Relaxed structures: CdHgSeTe

In CdHgSeTe, one Cd atom in 7 was replaced by Al or In. All runs used one cell of 28 atoms, in which the atoms and the lattice relaxed.

Al substituting for Cd in CdHgSeTe (R3m), 1 in 7, relaxed in PBEsol (VASP):
{"group": "R3", "cell": {"a": 11.828, "c": 21.738}, "sites": [["Al", "3a", 0, 0, 0.9945], ["Cd", "9b", 0.0451, 0.8053, 0.6597], ["Cd", "9b", 0.1465, 0.4255, 0.9953], ["Hg", "3a", 0, 0, 0.5061], ["Hg", "9b", 0.052, 0.8117, 0.1698], ["Hg", "9b", 0.1496, 0.435, 0.5056], ["Se", "3a", 0, 0, 0.6283], ["Se", "9b", 0.0522, 0.8154, 0.2923], ["Se", "9b", 0.1581, 0.4474, 0.6301], ["Te", "3a", 0, 0, 0.1173], ["Te", "9b", 0.0498, 0.8084, 0.7899], ["Te", "9b", 0.1383, 0.4301, 0.1253]]}

In substituting for Cd in CdHgSeTe (R3m), 1 in 7, relaxed in PBEsol (VASP):
{"group": "R3", "cell": {"a": 11.888, "c": 21.823}, "sites": [["Cd", "9b", 0.0475, 0.2362, 0.6724], ["Cd", "9b", 0.1416, 0.7104, 0.0057], ["Hg", "3a", 0, 0, 0.4951], ["Hg", "9b", 0.0488, 0.2375, 0.1626], ["Hg", "9b", 0.1413, 0.7164, 0.4955], ["In", "3a", 0, 0, 0.0061], ["Se", "3a", 0, 0, 0.373], ["Se", "9b", 0.0488, 0.2404, 0.0393], ["Se", "9b", 0.1434, 0.7142, 0.3732], ["Te", "3a", 0, 0, 0.8746], ["Te", "9b", 0.0461, 0.2372, 0.5426], ["Te", "9b", 0.1433, 0.7155, 0.8759]]}
